Crystal record: Ca3Pd6Sn2Pb (C2/m)

Ca3Pd6Sn2Pb was built from CaPd2Sn (R-3m) by replacing 33.3% of the Sn by Pb in an ordered pattern.

Method
The geometry is from PBEsol (our DFT code, 420 eV cutoff) under symmetry constraints. Values from the hybrid HSE06 (our DFT code) and the machine-learned potential MACE-MPA-0 follow a separate relaxation.

Computing times, on virtual CPUs of a shared AMD EPYC server
Method | k-points | One run
PBEsol (our DFT code) | 6×6×6 | 2.3 min on 1 CPU
r2SCAN (our DFT code) | 6×6×6 | 79 s on 2 CPUs
HSE06 (our DFT code) | 6×6×6 | 92 s on 12 CPUs
HISS (our DFT code) | 6×6×6 | 1.9 min on 12 CPUs
MACE-MPA-0 | n/a | under 1 s on 1 CPU
One run is the wall time to compute the 12-atom cell from scratch, at fixed geometry with those k-points, plus any analysis of its bands, orbitals and charges, which differs between methods.

HSE06 tends to make a metal's bands too wide and its moments too large, so a GGA is often nearer to measurement. The density of states is a broadened average over interpolated bands, and can be 20% or more from the value at the Fermi level itself.

Structure
The crystal is monoclinic (C2/m). Its primitive cell in POSCAR format:
Ca3Pd6Sn2Pb
1.0
2.6589 0 -4.4713
-5.3173 0 -4.471
3.9881 6.9064 -0.0001
Ca Pd Pb Sn
3 6 1 2
Direct
0 0 0
0.3329 0.6671 0.3343
0.6671 0.3329 0.6657
0.569 0.7919 0
0.9074 0.4536 0.3383
0.2457 0.1153 0.6617
0.431 0.2081 0
0.7543 0.8847 0.3383
0.0926 0.5464 0.6617
0 0.5 0
0.3334 0.1666 0.3332
0.6666 0.8334 0.6668

Properties
Property | PBEsol | HSE06 | MACE-MPA-0
Formation energy (eV/atom) | −0.649 | −0.804 | −0.657
Volume per atom (Å³) | 20.52 | 21.53 | 21.36
Bulk modulus (GPa) | n/a | n/a | 34
Density of states within 0.4 eV of E_F (states/eV per atom) | 0.47 | 0.40 | n/a
Shear modulus (GPa) | n/a | n/a | 24
Debye temperature from elasticity (K) | n/a | n/a | 207

It has no band gap in PBEsol. It has none in HSE06 or HISS either. Local-orbital optB88-vdW in the program CP2K has no result, as it relaxes the crystal to another structure.

Stability
At 0 K, PBEsol finds a vibration that is very soft or unstable, though r2SCAN in our DFT code finds no imaginary vibration at the zone centre. Its PBEsol energy of mixing from CaPd2Sn and CaPd2Pb in the R-3m structure is +9 meV/atom.